Relaxed structures: Sr2RuRhGe2

In Sr2RuRhGe2, every Sr atom was replaced by Ca, Ba or La. Each began in the structure of Sr2RuRhGe2, and the atoms and the lattice relaxed within its symmetry.

Sr2RuRhGe2 (P-4m2), relaxed in revTPSS (VASP):
{"group": "P-4m2", "cell": {"a": 4.271, "c": 7.365}, "sites": [["Ge", "2g", 0, 0.5, 0.828], ["Rh", "1b", 0.5, 0.5, 0], ["Ru", "1a", 0, 0, 0], ["Sr", "2g", 0, 0.5, 0.319]]}

Ca2RuRhGe2 (P-4m2), relaxed in revTPSS (VASP):
{"group": "P-4m2", "cell": {"a": 4.222, "c": 6.729}, "sites": [["Ca", "2g", 0, 0.5, 0.3215], ["Ge", "2g", 0, 0.5, 0.8057], ["Rh", "1b", 0.5, 0.5, 0], ["Ru", "1a", 0, 0, 0]]}

Ba2RuRhGe2 (P-4m2), relaxed in revTPSS (VASP):
{"group": "P-4m2", "cell": {"a": 4.305, "c": 8.02}, "sites": [["Ba", "2g", 0, 0.5, 0.3138], ["Ge", "2g", 0, 0.5, 0.8471], ["Rh", "1b", 0.5, 0.5, 0], ["Ru", "1a", 0, 0, 0]]}

La2RuRhGe2 (P-4m2), relaxed in revTPSS (VASP):
{"group": "P-4m2", "cell": {"a": 4.226, "c": 7.11}, "sites": [["Ge", "2g", 0, 0.5, 0.8091], ["La", "2g", 0, 0.5, 0.3175], ["Rh", "1b", 0.5, 0.5, 0], ["Ru", "1a", 0, 0, 0]]}

Ca2RuRhGe2 (P-4m2), held on the lattice of Sr2RuRhGe2, relaxed in PBEsol (our DFT code):
{"group": "P-4m2", "cell": {"a": 4.264, "c": 7.442}, "sites": [["Ca", "2g", 0, 0.5, 0.2994], ["Ge", "2g", 0, 0.5, 0.8276], ["Rh", "1b", 0.5, 0.5, 0], ["Ru", "1a", 0, 0, 0]]}

Ca2RuRhGe2 (P-4m2), held on the lattice of Sr2RuRhGe2, relaxed in revTPSS (VASP):
{"group": "P-4m2", "cell": {"a": 4.27, "c": 7.368}, "sites": [["Ca", "2g", 0, 0.5, 0.3038], ["Ge", "2g", 0, 0.5, 0.8239], ["Rh", "1b", 0.5, 0.5, 0], ["Ru", "1a", 0, 0, 0]]}
